Relaxed structures: Sn2GeSi

Films of Sn2GeSi with (11-20) faces were cut to different thicknesses. Hydrogen caps every broken bond. The in-plane lattice was held at the bulk's, and all atoms relaxed.

Sn2GeSi (R3m), relaxed in PBE (Quantum ESPRESSO):
{"group": "R3m", "cell": {"a": 4.343, "c": 21.261}, "sites": [["Ge", "3a", 0, 0, 0.2562], ["Si", "3a", 0, 0, 0.3704], ["Sn", "3a", 0, 0, 0.7441], ["Sn", "3a", 0, 0, 0.8794]]}

The (11-20) surface of Sn2GeSi (R3m), 4.3 Å film, hydrogen-capped, relaxed in PBE (Quantum ESPRESSO):
16
Lattice="7.5173 -0.0014 0 -2.5073 7.0914 0 0 0 18.0352" pbc="T T F"
H 4.625 2.106 6.532
H 0.356 2.274 6.555
H 3.158 5.878 6.711
H -0.654 5.721 6.763
Sn 1.163 1.714 7.987
Sn 3.823 2.698 7.955
Ge 3.893 5.349 7.975
Si -1.374 6.198 7.995
Si -0.121 2.652 10.04
Sn -0.091 5.259 10.048
Ge 5.146 1.803 10.06
Sn 2.569 6.244 10.08
H 0.6 2.176 11.272
H 4.412 2.333 11.324
H 3.371 5.651 11.503
H -0.898 5.82 11.48

The (11-20) surface of Sn2GeSi (R3m), 6.5 Å film, hydrogen-capped, relaxed in PBE (Quantum ESPRESSO):
20
Lattice="7.5173 -0.0014 0 -2.5073 7.0914 0 0 0 20.2027" pbc="T T F"
H 4.627 2.094 6.529
H 0.333 2.272 6.576
H 3.17 5.889 6.695
H -0.639 5.725 6.775
Sn 1.155 1.716 8.005
Sn 3.825 2.696 7.952
Ge 3.893 5.351 7.964
Si -1.368 6.193 8.007
Ge 5.127 1.821 10.101
Si -0.106 2.633 10.101
Sn -0.109 5.266 10.101
Sn 2.587 6.239 10.101
Sn 1.155 1.716 12.198
Ge 3.893 5.351 12.239
Si -1.368 6.193 12.195
Sn 3.825 2.696 12.251
H -0.639 5.725 13.427
H 3.17 5.889 13.508
H 0.333 2.272 13.627
H 4.627 2.094 13.673

The (11-20) surface of Sn2GeSi (R3m), 8.7 Å film, hydrogen-capped, relaxed in PBE (Quantum ESPRESSO):
24
Lattice="7.5173 -0.0014 0 -2.5073 7.0914 0 0 0 22.3702" pbc="T T F"
H 4.624 2.083 6.515
H 0.322 2.276 6.587
H 3.17 5.895 6.687
H -0.621 5.726 6.792
Sn 3.827 2.695 7.938
Sn 1.156 1.719 8.01
Ge 3.897 5.348 7.951
Si -1.368 6.197 8.013
Ge 5.128 1.818 10.094
Si -0.103 2.631 10.114
Sn -0.119 5.272 10.122
Sn 2.59 6.232 10.1
Sn 1.135 1.726 12.248
Sn 3.844 2.686 12.27
Ge 3.874 5.363 12.276
Si -1.357 6.177 12.256
Ge 5.151 1.802 14.419
Si -0.114 2.651 14.357
Sn -0.097 5.265 14.36
Sn 2.573 6.24 14.432
H 0.633 2.18 15.578
H 4.423 2.349 15.683
H -0.932 5.822 15.783
H 3.37 5.629 15.855
